Hexagonal Ho6Hf3Fe4P from first principles

The starting structure is that of Hf9Mo4As (P63/mmc), with the Hf on one of its sites replaced by Ho, Mo replaced by Fe, and As replaced by P.

Method
VASP relaxed the atoms and the lattice in PBE, with PBE PAW potentials (P, Fe_pv, Ho_3, Hf_pv), a 520 eV cutoff, Gaussian smearing of 0.1 eV and 4×4×3 k-points along the computed cell's own vectors. The spins are collinear and spin–orbit coupling is left out, so no moment has an orbital part. An atom's moment is the part within a sphere round it, so the atoms' moments needn't add up to the cell's. In a test, such moments on V to Ni lay typically 0.2 to 0.4 μB from measured ordered moments. In a test, a search of spin orders like the one below ended with antiparallel spins for three in four known antiferromagnets, and with parallel ones for seven in eight ferromagnets.

Computing times, on virtual CPUs of a shared server
Method | k-points | Work | Runs | Total CPU time
PBE (VASP) | 4×4×3 | 1 cell of 28 atoms, relaxed | 4 | 32 h
A total includes any relaxation, mostly from another method's geometry, and further runs for band edges, spin states, other properties or references, whose cells and meshes can differ.

A machine-learned potential finds that the relaxed structure, once disturbed, distorts and gains about 14 meV per atom or more. The 4f electrons of Ho are frozen in the core, as in Ho³⁺, so no computed moment includes theirs. By Hund's rules the free ion has 10 μB, from spin and orbit together, and a crystal's field can lower that. The PBE formation energy is against the pure elements, each relaxed by the same method, and has no fitted corrections. In a test on known compounds, such values lay typically 0.05 eV per atom from measured enthalpies, and over 0.18 in one case of ten. It doesn't show whether the crystal is stable against other compounds.

Results
Net spin moment of the 28-atom cell, without the 4f electrons of Ho: PBE gives 8.98 μB
Formation energy: PBE gives −0.115 eV/atom
Volume: PBE gives 20.83 Å³ per atom

In PBE the state given has parallel spins, and no gap or one of under 0.1 eV. Its spins started with sizes of 3 μB on Fe. The crystal was first relaxed from a start with parallel spins, and two other patterns of signs were then tried at that geometry. The first state is the one given. The nearest other had antiparallel spins that don't cancel, with a net moment of 7.20 μB for this cell, and lay 17 meV per atom of Fe above it. An order that wasn't tried may lie lower. The relaxation kept the symmetry of the atoms and their starting spins. Any distortions of under 0.02 Å were then averaged out.

Structure
The crystal is hexagonal, P63/mmc (No. 194), with a = 8.658 Å, c = 8.983 Å. These and the sites are of the conventional cell, and the computed one has 28 atoms.

Element | Site | Position | Spin moment in PBE, without the 4f electrons of Ho (μB)
P | 2c | 1/3, 2/3, 1/4 | 0.00
Fe | 2a | 0, 0, 0 | 1.89
Fe | 6h | 0.1991, 0.0995, 1/4 | 1.97
Ho | 12k | 0.1939, 0.3879, 0.0512 | −0.31
Hf | 6h | 0.5471, 0.0943, 1/4 | −0.29